Relaxed structures: Ca5In

One point defect at a time was put into Ca5In: Ca vacancy (site 2 of 3); Ca vacancy (site 3 of 3); In interstitial. The perfect cell has 24 atoms. Its lattice was held, and the atoms relaxed.

Ca5In (P4/mmm), relaxed in r2SCAN:
{"group": "P4/mmm", "cell": {"a": 3.871, "c": 15.258}, "sites": [["Ca", "1a", 0, 0, 0], ["Ca", "2g", 0, 0, 0.3763], ["Ca", "2h", 0.5, 0.5, 0.186], ["In", "1d", 0.5, 0.5, 0.5]]}

Ca5In (P4/mmm), relaxed in PBEsol:
{"group": "P4/mmm", "cell": {"a": 3.812, "c": 14.939}, "sites": [["Ca", "1a", 0, 0, 0], ["Ca", "2g", 0, 0, 0.3738], ["Ca", "2h", 0.5, 0.5, 0.1849], ["In", "1d", 0.5, 0.5, 0.5]]}

Ca5In (P4/mmm), relaxed in r2SCAN+rVV10:
{"group": "P4/mmm", "cell": {"a": 3.851, "c": 15.213}, "sites": [["Ca", "1a", 0, 0, 0], ["Ca", "2g", 0, 0, 0.376], ["Ca", "2h", 0.5, 0.5, 0.1861], ["In", "1d", 0.5, 0.5, 0.5]]}

A neutral Ca vacancy (site 2 of 3) in Ca5In (P4/mmm), 24-atom cell, relaxed in r2SCAN:
{"group": "I4mm", "cell": {"a": 7.741, "c": 30.516}, "sites": [["Ca", "2a", 0, 0, 0.0027], ["Ca", "2a", 0, 0, 0.3169], ["Ca", "2a", 0, 0, 0.5013], ["Ca", "2a", 0, 0, 0.6926], ["Ca", "2a", 0, 0, 0.8077], ["Ca", "4b", 0, 0.5, 0.0037], ["Ca", "4b", 0, 0.5, 0.1876], ["Ca", "4b", 0, 0.5, 0.308], ["Ca", "8c", 0.2474, 0.2474, 0.9076], ["Ca", "8c", 0.2489, 0.2489, 0.5972], ["In", "8c", 0.2171, 0.2171, 0.2436]]}

A neutral Ca vacancy (site 2 of 3) in Ca5In (P4/mmm), 24-atom cell, relaxed in PBEsol:
{"group": "I4mm", "cell": {"a": 7.624, "c": 29.878}, "sites": [["Ca", "2a", 0, 0, 0.0022], ["Ca", "2a", 0, 0, 0.318], ["Ca", "2a", 0, 0, 0.5014], ["Ca", "2a", 0, 0, 0.6917], ["Ca", "2a", 0, 0, 0.8081], ["Ca", "4b", 0, 0.5, 0.0035], ["Ca", "4b", 0, 0.5, 0.1867], ["Ca", "4b", 0, 0.5, 0.3089], ["Ca", "8c", 0.2474, 0.2474, 0.9078], ["Ca", "8c", 0.2495, 0.2495, 0.5969], ["In", "8c", 0.2179, 0.2179, 0.2438]]}

A neutral Ca vacancy (site 3 of 3) in Ca5In (P4/mmm), 24-atom cell, relaxed in r2SCAN:
{"group": "I4mm", "cell": {"a": 7.741, "c": 30.516}, "sites": [["Ca", "2a", 0, 0, 0.1569], ["Ca", "2a", 0, 0, 0.657], ["Ca", "2a", 0, 0, 0.8432], ["Ca", "4b", 0, 0.5, 0.1582], ["Ca", "4b", 0, 0.5, 0.3431], ["Ca", "8c", 0.2497, 0.2497, 0.0616], ["Ca", "8c", 0.2498, 0.2498, 0.7507], ["Ca", "8c", 0.2499, 0.2499, 0.9379], ["In", "2a", 0, 0, 0.5], ["In", "2a", 0, 0, 0.9993], ["In", "4b", 0, 0.5, 0.4989]]}

A neutral Ca vacancy (site 3 of 3) in Ca5In (P4/mmm), 24-atom cell, relaxed in PBEsol:
{"group": "I4mm", "cell": {"a": 7.624, "c": 29.878}, "sites": [["Ca", "2a", 0, 0, 0.1574], ["Ca", "2a", 0, 0, 0.6577], ["Ca", "2a", 0, 0, 0.8425], ["Ca", "4b", 0, 0.5, 0.1588], ["Ca", "4b", 0, 0.5, 0.3427], ["Ca", "8c", 0.2494, 0.2494, 0.4365], ["Ca", "8c", 0.2496, 0.2496, 0.0626], ["Ca", "8c", 0.2497, 0.2497, 0.2511], ["In", "2a", 0, 0, 0.5005], ["In", "2a", 0, 0, 0.9988], ["In", "4b", 0, 0.5, 0.4985]]}

A neutral In interstitial in Ca5In (P4/mmm), 24-atom cell, relaxed in r2SCAN:
{"group": "I4mm", "cell": {"a": 7.741, "c": 30.516}, "sites": [["Ca", "2a", 0, 0, 0.1963], ["Ca", "2a", 0, 0, 0.3139], ["Ca", "2a", 0, 0, 0.4935], ["Ca", "2a", 0, 0, 0.6914], ["Ca", "2a", 0, 0, 0.8149], ["Ca", "2a", 0, 0, 0.9953], ["Ca", "4b", 0, 0.5, 0.1881], ["Ca", "4b", 0, 0.5, 0.3119], ["Ca", "4b", 0, 0.5, 0.4981], ["Ca", "8c", 0.2312, 0.2312, 0.5908], ["Ca", "8c", 0.2495, 0.2495, 0.9052], ["In", "2a", 0, 0, 0.097], ["In", "8c", 0.2456, 0.2456, 0.7527]]}

A neutral In interstitial in Ca5In (P4/mmm), 24-atom cell, relaxed in PBEsol:
{"group": "I4mm", "cell": {"a": 7.624, "c": 29.878}, "sites": [["Ca", "2a", 0, 0, 0.197], ["Ca", "2a", 0, 0, 0.315], ["Ca", "2a", 0, 0, 0.4933], ["Ca", "2a", 0, 0, 0.6901], ["Ca", "2a", 0, 0, 0.8167], ["Ca", "2a", 0, 0, 0.9944], ["Ca", "4b", 0, 0.5, 0.1867], ["Ca", "4b", 0, 0.5, 0.313], ["Ca", "4b", 0, 0.5, 0.4982], ["Ca", "8c", 0.2302, 0.2302, 0.59], ["Ca", "8c", 0.2498, 0.2498, 0.4056], ["In", "2a", 0, 0, 0.097], ["In", "8c", 0.2441, 0.2441, 0.7529]]}

A neutral In interstitial in Ca5In (P4/mmm), 24-atom cell, relaxed in r2SCAN+rVV10:
{"group": "I4mm", "cell": {"a": 7.703, "c": 30.427}, "sites": [["Ca", "2a", 0, 0, 0.1963], ["Ca", "2a", 0, 0, 0.3139], ["Ca", "2a", 0, 0, 0.4935], ["Ca", "2a", 0, 0, 0.6912], ["Ca", "2a", 0, 0, 0.815], ["Ca", "2a", 0, 0, 0.9953], ["Ca", "4b", 0, 0.5, 0.1877], ["Ca", "4b", 0, 0.5, 0.312], ["Ca", "4b", 0, 0.5, 0.4984], ["Ca", "8c", 0.2308, 0.2308, 0.5909], ["Ca", "8c", 0.2496, 0.2496, 0.9052], ["In", "2a", 0, 0, 0.097], ["In", "8c", 0.2453, 0.2453, 0.7526]]}
